Relaxed structures: InGa2Al2As5

In InGa2Al2As5, every As atom was replaced by P or Sb. Each began in the structure of InGa2Al2As5, and the atoms and the lattice relaxed within its symmetry.

InGa2Al2As5 (I-4m2), relaxed in LDA (SIESTA):
{"group": "I-4m2", "cell": {"a": 4.054, "c": 28.666}, "sites": [["Al", "4e", 0, 0, 0.2986], ["As", "2d", 0, 0.5, 0.75], ["As", "4f", 0, 0.5, 0.153], ["As", "4f", 0, 0.5, 0.5562], ["Ga", "4e", 0, 0, 0.1043], ["In", "2b", 0, 0, 0.5]]}

InGa2Al2Sb5 (I-4m2), relaxed in LDA (SIESTA):
{"group": "I-4m2", "cell": {"a": 4.375, "c": 30.881}, "sites": [["Al", "4e", 0, 0, 0.2991], ["Ga", "4e", 0, 0, 0.1032], ["In", "2b", 0, 0, 0.5], ["Sb", "2d", 0, 0.5, 0.75], ["Sb", "4f", 0, 0.5, 0.1519], ["Sb", "4f", 0, 0.5, 0.5551]]}
